Relaxed structures: ScTiIrNi

In ScTiIrNi, one Ni atom in 8 was replaced by Co, Zn or Pt. All runs used one cell of 32 atoms, in which the atoms and the lattice relaxed.

ScTiIrNi (F-43m), relaxed in HSE06:
{"group": "F-43m", "cell": {"a": 6.231}, "sites": [["Ir", "4c", 0.25, 0.25, 0.25], ["Ni", "4d", 0.25, 0.25, 0.75], ["Sc", "4a", 0, 0, 0], ["Ti", "4b", 0, 0, 0.5]]}

ScTiIrNi (F-43m), relaxed in HISS:
{"group": "F-43m", "cell": {"a": 6.215}, "sites": [["Ir", "4c", 0.25, 0.25, 0.25], ["Ni", "4d", 0.25, 0.25, 0.75], ["Sc", "4a", 0, 0, 0], ["Ti", "4b", 0, 0, 0.5]]}

Co substituting for Ni in ScTiIrNi (F-43m), 1 in 8, spin-polarized, relaxed in r2SCAN (doubtful):
{"group": "F-43m", "cell": {"a": 12.474}, "sites": [["Co", "4d", 0.25, 0.25, 0.75], ["Ir", "4a", 0, 0, 0], ["Ir", "4b", 0, 0, 0.5], ["Ir", "24g", 0.0001, 0.25, 0.25], ["Ni", "4c", 0.25, 0.25, 0.25], ["Ni", "24f", 0, 0, 0.2501], ["Sc", "16e", 0.1247, 0.1247, 0.6247], ["Sc", "16e", 0.1247, 0.1247, 0.1247], ["Ti", "16e", 0.1253, 0.1253, 0.3747], ["Ti", "16e", 0.1257, 0.1257, 0.8743]]}

Co substituting for Ni in ScTiIrNi (F-43m), 1 in 8, spin-polarized, relaxed in PBEsol:
{"group": "F-43m", "cell": {"a": 12.375}, "sites": [["Co", "4d", 0.25, 0.25, 0.75], ["Ir", "4a", 0, 0, 0], ["Ir", "4b", 0, 0, 0.5], ["Ir", "24g", 0.0001, 0.25, 0.75], ["Ni", "4c", 0.25, 0.25, 0.25], ["Ni", "24f", 0, 0, 0.2502], ["Sc", "16e", 0.1248, 0.1248, 0.1248], ["Sc", "16e", 0.125, 0.125, 0.625], ["Ti", "16e", 0.1251, 0.1251, 0.3749], ["Ti", "16e", 0.1258, 0.1258, 0.8742]]}

Zn substituting for Ni in ScTiIrNi (F-43m), 1 in 8, relaxed in r2SCAN:
{"group": "F-43m", "cell": {"a": 12.504}, "sites": [["Ir", "4a", 0, 0, 0], ["Ir", "4b", 0, 0, 0.5], ["Ir", "24g", 0.0009, 0.25, 0.75], ["Ni", "4c", 0.25, 0.25, 0.25], ["Ni", "24f", 0, 0, 0.2496], ["Sc", "16e", 0.1232, 0.1232, 0.6232], ["Sc", "16e", 0.1256, 0.1256, 0.1256], ["Ti", "16e", 0.1229, 0.1229, 0.8771], ["Ti", "16e", 0.1256, 0.1256, 0.3744], ["Zn", "4d", 0.25, 0.25, 0.75]]}

Zn substituting for Ni in ScTiIrNi (F-43m), 1 in 8, relaxed in PBEsol:
{"group": "F-43m", "cell": {"a": 12.416}, "sites": [["Ir", "4a", 0, 0, 0], ["Ir", "4b", 0, 0, 0.5], ["Ir", "24g", 0.001, 0.25, 0.75], ["Ni", "4c", 0.25, 0.25, 0.25], ["Ni", "24f", 0, 0, 0.2496], ["Sc", "16e", 0.1232, 0.1232, 0.6232], ["Sc", "16e", 0.1256, 0.1256, 0.1256], ["Ti", "16e", 0.1228, 0.1228, 0.8772], ["Ti", "16e", 0.1257, 0.1257, 0.3743], ["Zn", "4d", 0.25, 0.25, 0.75]]}

Pt substituting for Ni in ScTiIrNi (F-43m), 1 in 8, relaxed in r2SCAN:
{"group": "F-43m", "cell": {"a": 12.507}, "sites": [["Ir", "4a", 0, 0, 0], ["Ir", "4b", 0, 0, 0.5], ["Ir", "24g", 0.0005, 0.25, 0.25], ["Ni", "4c", 0.25, 0.25, 0.25], ["Ni", "24f", 0, 0, 0.2472], ["Pt", "4d", 0.25, 0.25, 0.75], ["Sc", "16e", 0.1229, 0.1229, 0.6229], ["Sc", "16e", 0.1257, 0.1257, 0.1257], ["Ti", "16e", 0.123, 0.123, 0.877], ["Ti", "16e", 0.1256, 0.1256, 0.3744]]}

Pt substituting for Ni in ScTiIrNi (F-43m), 1 in 8, relaxed in PBEsol:
{"group": "F-43m", "cell": {"a": 12.419}, "sites": [["Ir", "4a", 0, 0, 0], ["Ir", "4b", 0, 0, 0.5], ["Ir", "24g", 0.0003, 0.25, 0.25], ["Ni", "4c", 0.25, 0.25, 0.25], ["Ni", "24f", 0, 0, 0.2476], ["Pt", "4d", 0.25, 0.25, 0.75], ["Sc", "16e", 0.1229, 0.1229, 0.6229], ["Sc", "16e", 0.1257, 0.1257, 0.1257], ["Ti", "16e", 0.123, 0.123, 0.877], ["Ti", "16e", 0.1256, 0.1256, 0.3744]]}

Pt substituting for Ni in ScTiIrNi (F-43m), 1 in 8, relaxed in HSE06:
{"group": "F-43m", "cell": {"a": 12.496}, "sites": [["Ir", "4a", 0, 0, 0], ["Ir", "4b", 0, 0, 0.5], ["Ir", "24g", 0.0004, 0.25, 0.75], ["Ni", "4c", 0.25, 0.25, 0.25], ["Ni", "24f", 0, 0, 0.2453], ["Pt", "4d", 0.25, 0.25, 0.75], ["Sc", "16e", 0.1226, 0.1226, 0.6226], ["Sc", "16e", 0.126, 0.126, 0.126], ["Ti", "16e", 0.1227, 0.1227, 0.8773], ["Ti", "16e", 0.1258, 0.1258, 0.3742]]}

Pt substituting for Ni in ScTiIrNi (F-43m), 1 in 8, relaxed in HISS:
{"group": "F-43m", "cell": {"a": 12.465}, "sites": [["Ir", "4a", 0, 0, 0], ["Ir", "4b", 0, 0, 0.5], ["Ir", "24g", 0.001, 0.25, 0.75], ["Ni", "4c", 0.25, 0.25, 0.25], ["Ni", "24f", 0, 0, 0.2451], ["Pt", "4d", 0.25, 0.25, 0.75], ["Sc", "16e", 0.1224, 0.1224, 0.6224], ["Sc", "16e", 0.1261, 0.1261, 0.1261], ["Ti", "16e", 0.1226, 0.1226, 0.8774], ["Ti", "16e", 0.126, 0.126, 0.374]]}
